Relaxed structures: ScInS2

In ScInS2, one In atom in 7 was replaced by Zn, Cd or Pb. All runs used one cell of 28 atoms, in which the atoms and the lattice relaxed.

Zn substituting for In in ScInS2 (R-3m), 1 in 7, relaxed in r2SCAN (VASP) (doubtful: the cell's symmetry or starting geometry may have kept it from a lower structure):
{"group": "R-3", "cell": {"a": 9.917, "c": 21.997}, "sites": [["In", "18f", 0.0515, 0.2428, 0.6672], ["S", "6c", 0, 0, 0.2317], ["S", "18f", 0.0472, 0.2347, 0.8996], ["S", "18f", 0.0477, 0.2391, 0.4355], ["Sc", "3b", 0, 0, 0.5], ["Sc", "18f", 0.0471, 0.2378, 0.1669], ["Zn", "3a", 0, 0, 0]]}

Zn substituting for In in ScInS2 (R-3m), 1 in 7, relaxed in PBEsol (VASP) (doubtful: the cell's symmetry or starting geometry may have kept it from a lower structure):
{"group": "R-3", "cell": {"a": 9.739, "c": 21.653}, "sites": [["In", "18f", 0.0517, 0.2432, 0.6667], ["S", "6c", 0, 0, 0.2336], ["S", "18f", 0.0465, 0.2333, 0.9009], ["S", "18f", 0.0477, 0.2389, 0.434], ["Sc", "3b", 0, 0, 0.5], ["Sc", "18f", 0.0465, 0.2377, 0.1673], ["Zn", "3a", 0, 0, 0]]}

Cd substituting for In in ScInS2 (R-3m), 1 in 7, spin-polarized, relaxed in r2SCAN (VASP) (doubtful: the cell's symmetry or starting geometry may have kept it from a lower structure):
{"group": "R-3", "cell": {"a": 9.925, "c": 22.132}, "sites": [["Cd", "3a", 0, 0, 0], ["In", "18f", 0.0488, 0.2402, 0.6686], ["S", "6c", 0, 0, 0.2314], ["S", "18f", 0.0473, 0.2389, 0.4358], ["S", "18f", 0.0478, 0.2352, 0.8991], ["Sc", "3b", 0, 0, 0.5], ["Sc", "18f", 0.0478, 0.2385, 0.167]]}

Cd substituting for In in ScInS2 (R-3m), 1 in 7, spin-polarized, relaxed in PBEsol (VASP) (doubtful: the cell's symmetry or starting geometry may have kept it from a lower structure):
{"group": "R-3", "cell": {"a": 9.754, "c": 21.776}, "sites": [["Cd", "3b", 0, 0, 0.5], ["In", "18f", 0.049, 0.8088, 0.1668], ["S", "6c", 0, 0, 0.2668], ["S", "18f", 0.0471, 0.8084, 0.9344], ["S", "18f", 0.0471, 0.8128, 0.4004], ["Sc", "3a", 0, 0, 0], ["Sc", "18f", 0.0473, 0.8092, 0.6674]]}

Pb substituting for In in ScInS2 (R-3m), 1 in 7, spin-polarized, relaxed in r2SCAN (VASP) (doubtful: the cells may differ in a second way, such as a distortion that only some of them made, so their differences needn't come from the stated change):
{"group": "R-3", "cell": {"a": 9.858, "c": 23.372}, "sites": [["In", "18f", 0.0509, 0.8081, 0.1462], ["Pb", "3b", 0, 0, 0.5], ["S", "6c", 0, 0, 0.2709], ["S", "18f", 0.0447, 0.8109, 0.3948], ["S", "18f", 0.0463, 0.8096, 0.9379], ["Sc", "3a", 0, 0, 0], ["Sc", "18f", 0.0462, 0.8127, 0.6691]]}

Pb substituting for In in ScInS2 (R-3m), 1 in 7, spin-polarized, relaxed in PBEsol (VASP) (doubtful):
{"group": "R-3", "cell": {"a": 9.727, "c": 22.195}, "sites": [["In", "18f", 0.0468, 0.2343, 0.6657], ["Pb", "3a", 0, 0, 0], ["S", "6c", 0, 0, 0.2315], ["S", "18f", 0.0472, 0.2387, 0.4352], ["S", "18f", 0.0473, 0.236, 0.8989], ["Sc", "3b", 0, 0, 0.5], ["Sc", "18f", 0.0481, 0.2385, 0.1674]]}
